Relaxed structures: Zn2CdS3

In Zn2CdS3, every S atom was replaced by O, Se or Te. Each began in the structure of Zn2CdS3, and the atoms and the lattice relaxed within its symmetry.

Zn2CdO3 (Cmc21), relaxed in r2SCAN (VASP):
{"group": "Cmc2_1", "cell": {"a": 10.143, "b": 5.851, "c": 5.342}, "sites": [["Cd", "4a", 0, 0.177, 0.491], ["O", "4a", 0, 0.1943, 0.9108], ["O", "8b", 0.182, 0.3489, 0.3659], ["Zn", "8b", 0.1711, 0.3365, 0.9957]]}

Zn2CdO3 (Cmc21), relaxed in PBEsol (VASP):
{"group": "Cmc2_1", "cell": {"a": 10.112, "b": 5.833, "c": 5.348}, "sites": [["Cd", "4a", 0, 0.1763, 0.0084], ["O", "4a", 0, 0.1939, 0.5914], ["O", "8b", 0.1816, 0.3483, 0.1342], ["Zn", "8b", 0.1709, 0.3366, 0.5035]]}

Zn2CdSe3 (Cmc21), held on the lattice of Zn2CdS3, relaxed in r2SCAN (VASP):
{"group": "Cmc2_1", "cell": {"a": 11.776, "b": 6.804, "c": 6.401}, "sites": [["Cd", "4a", 0, 0.3244, 0.4969], ["Se", "4a", 0, 0.3144, 0.8948], ["Se", "8b", 0.1781, 0.1543, 0.3657], ["Zn", "8b", 0.1695, 0.1651, 0.0009]]}

Zn2CdSe3 (Cmc21), held on the lattice of Zn2CdS3, relaxed in PBEsol (VASP):
{"group": "Cmc2_1", "cell": {"a": 11.696, "b": 6.756, "c": 6.363}, "sites": [["Cd", "4a", 0, 0.3236, 0.4979], ["Se", "4a", 0, 0.316, 0.8945], ["Se", "8b", 0.1777, 0.1543, 0.3657], ["Zn", "8b", 0.1694, 0.1655, 0.0006]]}
